Computed properties of CaMgLaAg (F-43m)

The starting structure is a calculated one from the Alexandria database (agm001352754).

How was it computed?
r2SCAN: meta-GGA DFT (our DFT code), gave the structure
PBEsol: plane-wave DFT (our DFT code), relaxed for itself

Computing times, on virtual CPUs of a shared AMD EPYC server
Method | k-points | One run
r2SCAN (our DFT code) | 9×9×9 | 34 s on 1 CPU
r2SCAN (VASP) | 9×9×9 | not given
PBEsol (our DFT code) | 9×9×9 | 21 s on 1 CPU
r2SCAN+rVV10 (VASP) | 9×9×9 | not given
OFR2 (VASP) | 9×9×9 | not given
HSE06 (our DFT code) | 7×7×7 | 37 s on 4 CPUs
N12-SX (VASP) | 8×8×8 | not given
One run is the wall time to compute the 4-atom cell from scratch, at fixed geometry with those k-points, plus any analysis of its bands, orbitals and charges, which differs between methods. N12-SX (VASP) takes its exact exchange from every second k-point along each axis.

The plasma energy is the unscreened one, from the bands' slopes on the Fermi surface, which was sampled on a fine grid of its own, and not on the k-mesh. It is not the plasmon's energy, which is shifted by transitions between bands. Among metals that have been measured, Drude fits to optical data mostly come within 10% of such values for simple and noble metals. They are up to about 40% lower for transition metals and their compounds, and lower still for strongly correlated ones. The product ρλ of resistivity and mean free path follows from the Fermi surface alone, which was sampled on a fine grid of its own, and not on the k-mesh. It assumes one mean free path λ for all electrons, and gives neither ρ nor λ by itself. The smaller it is, the less resistivity a thin film's or wire's surfaces add. As a guide to real films it is rough: among metals that have been measured, fits to resistivity against thickness match it for some, and are larger for most, at times tenfold.

Where are the atoms?
The crystal is cubic (F-43m). Its primitive cell in extended XYZ format, in Å:
4
Lattice="0 3.8503 3.8503 3.8503 0 3.8503 3.8503 3.8503 0" pbc="T T T"
Mg 5.775 5.775 5.775
Ca 0 0 0
Ag 1.925 1.925 1.925
La 3.85 3.85 3.85

What does the calculation predict?
Method | Formation energy (eV/atom) | Volume per atom (Å³) | Drude plasma energy (mean over directions), in eV | Resistivity times mean free path, ρλ (mean over directions), in 10⁻¹⁶ Ω m²
r2SCAN | −0.162 | 28.54 | 3.15 | 22.4
PBEsol | −0.151 | 27.28 | 2.92 | 24.3

It has no band gap in r2SCAN. It has none in HSE06 or N12-SX either.

What is known of its stability?
At 0 K, PBEsol finds no imaginary vibration in a supercell of 32 atoms.